Relaxed structures: BaCu2SiTe4

In BaCu2SiTe4, every Ba atom was replaced by Sr or Pb. Each began in the structure of BaCu2SiTe4, and the atoms and the lattice relaxed within its symmetry.

BaCu2SiTe4 (I222), unstable to distortion according to a learned potential, relaxed in PBEsol (GPAW):
{"group": "I222", "cell": {"a": 6.937, "b": 7.942, "c": 8.609}, "sites": [["Ba", "2a", 0, 0, 0], ["Cu", "4j", 0, 0.5, 0.1487], ["Si", "2c", 0, 0, 0.5], ["Te", "8k", 0.2126, 0.184, 0.6683]]}

SrCu2SiTe4 (I222), unstable to distortion according to a learned potential, relaxed in PBEsol (GPAW):
{"group": "I222", "cell": {"a": 6.982, "b": 7.557, "c": 8.359}, "sites": [["Cu", "4j", 0, 0.5, 0.154], ["Si", "2c", 0, 0, 0.5], ["Sr", "2a", 0, 0, 0], ["Te", "8k", 0.2109, 0.1938, 0.6733]]}

PbCu2SiTe4 (I222), unstable to distortion according to a learned potential, relaxed in PBEsol (GPAW):
{"group": "I222", "cell": {"a": 6.985, "b": 7.363, "c": 8.237}, "sites": [["Cu", "4j", 0, 0.5, 0.1576], ["Pb", "2a", 0, 0, 0], ["Si", "2c", 0, 0, 0.5], ["Te", "8k", 0.2117, 0.2017, 0.6732]]}

PbCu2SiTe4 (I222), held on the lattice of BaCu2SiTe4, relaxed in r2SCAN (VASP):
{"group": "I222", "cell": {"a": 6.997, "b": 8.204, "c": 8.817}, "sites": [["Cu", "4j", 0, 0.5, 0.1448], ["Pb", "2a", 0, 0, 0], ["Si", "2c", 0, 0, 0.5], ["Te", "8k", 0.2128, 0.175, 0.6692]]}

PbCu2SiTe4 (I222), held on the lattice of BaCu2SiTe4, relaxed in PBEsol (GPAW):
{"group": "I222", "cell": {"a": 6.937, "b": 7.942, "c": 8.609}, "sites": [["Cu", "4j", 0, 0.5, 0.1487], ["Pb", "2a", 0, 0, 0], ["Si", "2c", 0, 0, 0.5], ["Te", "8k", 0.2138, 0.1842, 0.6717]]}
